Computed properties of IrCoNi2Al4 (I4mm)

IrCoNi2Al4 was built from IrPtNi2Al4 (I4mm; itself made from NiAl by substitution) by replacing Pt by Co.

The geometry is from r2SCAN (our DFT code, 500 eV cutoff) under symmetry constraints. Values from the hybrid HSE06 (our DFT code), PBEsol (our DFT code) and the machine-learned potential PET-OMat-S follow a separate relaxation.

Computing times, on virtual CPUs of a shared AMD EPYC server
Method | k-points | One run
r2SCAN (our DFT code) | 10×10×10 | 77 s on 1 CPU
PBEsol (our DFT code) | 10×10×10 | 61 s on 1 CPU
SCAN (VASP) | 10×10×10 | not given
r2SCAN-L (VASP) | 10×10×10 | not given
HSE06 (our DFT code) | 8×8×8 | 83 s on 6 CPUs
PET-OMat-S | n/a | under 1 s on 1 CPU
One run is the wall time to compute the 8-atom cell from scratch, at fixed geometry with those k-points, plus any analysis of its bands, orbitals and charges, which differs between methods.

The properties listed below are for a state with no moment on Co or Ni. HSE06 tends to make a metal's bands too wide and its moments too large, so a GGA is often nearer to measurement. The density of states is a broadened average over interpolated bands, and can be 20% or more from the value at the Fermi level itself.

The crystal is tetragonal (I4mm). Its primitive cell in extended XYZ format, in Å:
8
Lattice="2.8306 0 2.8306 2.8306 0 -2.8306 -2.8306 6.0662 0" pbc="T T T"
Al 1.415 4.614 -1.415
Al 1.415 4.614 1.415
Al 1.415 1.447 1.415
Al 1.415 1.447 -1.415
Ni 2.831 6.018 0
Ni 0 3.093 0
Ir 2.831 3.004 0
Co 2.831 0.029 0

At 0 K, PBEsol finds no imaginary vibration at the zone centre.

Property | r2SCAN | HSE06 | PBEsol | PET-OMat-S
Formation energy (eV/atom) | −0.701 | −0.727 | −0.696 | −0.694
Volume per atom (Å³) | 12.15 | 12.10 | 12.13 | 12.47
Bulk modulus (GPa) | 196 | n/a | 193 | 175
Density of states at E_F (states/eV per atom) | 0.52 | 0.24 | 0.54 | n/a
Shear modulus (GPa) | 72 | n/a | 66 | 68
Debye temperature from elasticity (K) | 432 | n/a | 413 | 421

It has no band gap in r2SCAN, and the states at the Fermi level are mainly Ni d, Co d and Al p. It has none in HSE06 either. RPA@r2SCAN in the program VASP has no result, as it didn't converge within the allowed steps.